Relaxed structures: Y2Pt2Pd4B

One point defect at a time was put into Y2Pt2Pd4B: B vacancy; Pd vacancy; H interstitial. The perfect cell has 36 atoms. Its lattice was held, and the atoms relaxed.

Y2Pt2Pd4B (I4/mmm), relaxed in r2SCAN+rVV10:
{"group": "I4/mmm", "cell": {"a": 5.887, "c": 8.327}, "sites": [["B", "2a", 0, 0, 0], ["Pd", "8h", 0.2401, 0.2401, 0.5], ["Pt", "4e", 0, 0, 0.2509], ["Y", "4d", 0, 0.5, 0.25]]}

A neutral B vacancy in Y2Pt2Pd4B (I4/mmm), 36-atom cell, relaxed in r2SCAN:
{"group": "I4/mmm", "cell": {"a": 8.362, "c": 16.717}, "sites": [["B", "2b", 0, 0, 0.5], ["B", "4d", 0, 0.5, 0.25], ["Pd", "8i", 0, 0.2481, 0], ["Pd", "8j", 0, 0.2605, 0.5], ["Pd", "16n", 0, 0.2411, 0.2507], ["Pt", "4e", 0, 0, 0.1243], ["Pt", "4e", 0, 0, 0.3753], ["Pt", "8g", 0, 0.5, 0.1242], ["Y", "16m", 0.2462, 0.2462, 0.1233]]}

A neutral B vacancy in Y2Pt2Pd4B (I4/mmm), 36-atom cell, relaxed in PBEsol:
{"group": "I4/mmm", "cell": {"a": 8.297, "c": 16.568}, "sites": [["B", "2b", 0, 0, 0.5], ["B", "4d", 0, 0.5, 0.25], ["Pd", "8i", 0, 0.248, 0], ["Pd", "8j", 0, 0.2601, 0.5], ["Pd", "16n", 0, 0.2412, 0.2505], ["Pt", "4e", 0, 0, 0.1241], ["Pt", "4e", 0, 0, 0.3742], ["Pt", "8g", 0, 0.5, 0.1232], ["Y", "16m", 0.2464, 0.2464, 0.1234]]}

A neutral B vacancy in Y2Pt2Pd4B (I4/mmm), 36-atom cell, relaxed in r2SCAN+rVV10:
{"group": "I4/mmm", "cell": {"a": 8.326, "c": 16.653}, "sites": [["B", "2b", 0, 0, 0.5], ["B", "4d", 0, 0.5, 0.25], ["Pd", "8i", 0, 0.248, 0], ["Pd", "8j", 0, 0.2607, 0.5], ["Pd", "16n", 0, 0.2408, 0.2506], ["Pt", "4e", 0, 0, 0.1242], ["Pt", "4e", 0, 0, 0.3749], ["Pt", "8g", 0, 0.5, 0.1239], ["Y", "16m", 0.2464, 0.2464, 0.1234]]}

A neutral Pd vacancy in Y2Pt2Pd4B (I4/mmm), 36-atom cell, relaxed in r2SCAN:
{"group": "Imm2", "cell": {"a": 8.362, "b": 16.717, "c": 8.362}, "sites": [["B", "2a", 0, 0, 0.0083], ["B", "2b", 0, 0.5, 0.9994], ["B", "4d", 0, 0.2503, 0.5011], ["Pd", "2a", 0, 0, 0.738], ["Pd", "2b", 0, 0.5, 0.2588], ["Pd", "2b", 0, 0.5, 0.7396], ["Pd", "4c", 0.2384, 0, 0.5008], ["Pd", "4c", 0.2417, 0.5, 0.4949], ["Pd", "4d", 0, 0.2487, 0.2414], ["Pd", "4d", 0, 0.2544, 0.7598], ["Pd", "8e", 0.2403, 0.2498, 0.0002], ["Pt", "4d", 0, 0.1238, 0.9969], ["Pt", "4d", 0, 0.1252, 0.5037], ["Pt", "4d", 0, 0.3752, 0.9988], ["Pt", "4d", 0, 0.3758, 0.502], ["Y", "8e", 0.2409, 0.1206, 0.2494], ["Y", "8e", 0.2487, 0.3738, 0.2497]]}

A neutral Pd vacancy in Y2Pt2Pd4B (I4/mmm), 36-atom cell, relaxed in PBEsol:
{"group": "Imm2", "cell": {"a": 8.297, "b": 16.568, "c": 8.297}, "sites": [["B", "2a", 0, 0, 0.0108], ["B", "2b", 0, 0.5, 0.9996], ["B", "4d", 0, 0.25, 0.5007], ["Pd", "2a", 0, 0, 0.7401], ["Pd", "2b", 0, 0.5, 0.2587], ["Pd", "2b", 0, 0.5, 0.7399], ["Pd", "4c", 0.2391, 0, 0.502], ["Pd", "4c", 0.2419, 0.5, 0.4944], ["Pd", "4d", 0, 0.2487, 0.2413], ["Pd", "4d", 0, 0.2545, 0.7592], ["Pd", "8e", 0.2407, 0.2499, 0], ["Pt", "4d", 0, 0.124, 0.5037], ["Pt", "4d", 0, 0.125, 0.9961], ["Pt", "4d", 0, 0.3743, 0.9986], ["Pt", "4d", 0, 0.3765, 0.502], ["Y", "8e", 0.2405, 0.1204, 0.2493], ["Y", "8e", 0.2488, 0.3738, 0.2497]]}

A neutral Pd vacancy in Y2Pt2Pd4B (I4/mmm), 36-atom cell, relaxed in r2SCAN+rVV10:
{"group": "Imm2", "cell": {"a": 8.326, "b": 16.653, "c": 8.326}, "sites": [["B", "2a", 0, 0, 0.0115], ["B", "2b", 0, 0.5, 0.9994], ["B", "4d", 0, 0.2501, 0.501], ["Pd", "2a", 0, 0, 0.7391], ["Pd", "2b", 0, 0.5, 0.259], ["Pd", "2b", 0, 0.5, 0.7393], ["Pd", "4c", 0.2381, 0, 0.5008], ["Pd", "4c", 0.2415, 0.5, 0.4947], ["Pd", "4d", 0, 0.2488, 0.2411], ["Pd", "4d", 0, 0.2543, 0.7598], ["Pd", "8e", 0.2402, 0.2498, 0.0001], ["Pt", "4d", 0, 0.1243, 0.9966], ["Pt", "4d", 0, 0.1246, 0.5034], ["Pt", "4d", 0, 0.3749, 0.9986], ["Pt", "4d", 0, 0.376, 0.502], ["Y", "8e", 0.2406, 0.1205, 0.2493], ["Y", "8e", 0.2488, 0.3739, 0.2497]]}

A neutral H interstitial in Y2Pt2Pd4B (I4/mmm), 36-atom cell, relaxed in r2SCAN:
{"group": "Fmm2", "cell": {"a": 11.826, "b": 16.717, "c": 11.826}, "sites": [["B", "8c", 0, 0.25, 0.7433], ["B", "8d", 0.2454, 0, 0.9934], ["H", "4a", 0, 0, 0.4905], ["Pd", "8d", 0.1195, 0, 0.1257], ["Pd", "8d", 0.1195, 0, 0.861], ["Pd", "8d", 0.1206, 0, 0.3667], ["Pd", "8d", 0.1206, 0, 0.6199], ["Pd", "16e", 0.1305, 0.2495, 0.8726], ["Pd", "16e", 0.1305, 0.2495, 0.1141], ["Pt", "8c", 0, 0.1251, 0.7432], ["Pt", "8c", 0, 0.1252, 0.2434], ["Pt", "16e", 0.2487, 0.1253, 0.9933], ["Y", "8c", 0, 0.1246, 0.9933], ["Y", "8c", 0, 0.1313, 0.4934], ["Y", "16e", 0.25, 0.1242, 0.7433]]}

A neutral H interstitial in Y2Pt2Pd4B (I4/mmm), 36-atom cell, relaxed in PBEsol:
{"group": "Fmm2", "cell": {"a": 11.734, "b": 16.568, "c": 11.734}, "sites": [["B", "8c", 0, 0.25, 0.7433], ["B", "8d", 0.2455, 0, 0.9933], ["H", "4a", 0, 0, 0.4913], ["Pd", "8d", 0.1197, 0, 0.861], ["Pd", "8d", 0.1198, 0, 0.1257], ["Pd", "8d", 0.1202, 0, 0.3673], ["Pd", "8d", 0.1203, 0, 0.6193], ["Pd", "16e", 0.1304, 0.2494, 0.8723], ["Pd", "16e", 0.1304, 0.2493, 0.1143], ["Pt", "8c", 0, 0.1241, 0.743], ["Pt", "8c", 0, 0.1241, 0.2435], ["Pt", "16e", 0.2489, 0.1263, 0.9933], ["Y", "8c", 0, 0.1244, 0.9933], ["Y", "8c", 0, 0.1318, 0.4934], ["Y", "16e", 0.25, 0.1243, 0.7433]]}

A neutral H interstitial in Y2Pt2Pd4B (I4/mmm), 36-atom cell, relaxed in r2SCAN+rVV10:
{"group": "Fmm2", "cell": {"a": 11.775, "b": 16.653, "c": 11.775}, "sites": [["B", "8c", 0, 0.25, 0.7433], ["B", "8d", 0.2455, 0, 0.9933], ["H", "4a", 0, 0, 0.4911], ["Pd", "8d", 0.1194, 0, 0.861], ["Pd", "8d", 0.1194, 0, 0.1257], ["Pd", "8d", 0.1206, 0, 0.3664], ["Pd", "8d", 0.1206, 0, 0.6202], ["Pd", "16e", 0.1306, 0.2495, 0.8726], ["Pd", "16e", 0.1306, 0.2495, 0.114], ["Pt", "8c", 0, 0.1248, 0.7431], ["Pt", "8c", 0, 0.1248, 0.2434], ["Pt", "16e", 0.2488, 0.1257, 0.9933], ["Y", "8c", 0, 0.1245, 0.9933], ["Y", "8c", 0, 0.1313, 0.4934], ["Y", "16e", 0.25, 0.1243, 0.7433]]}
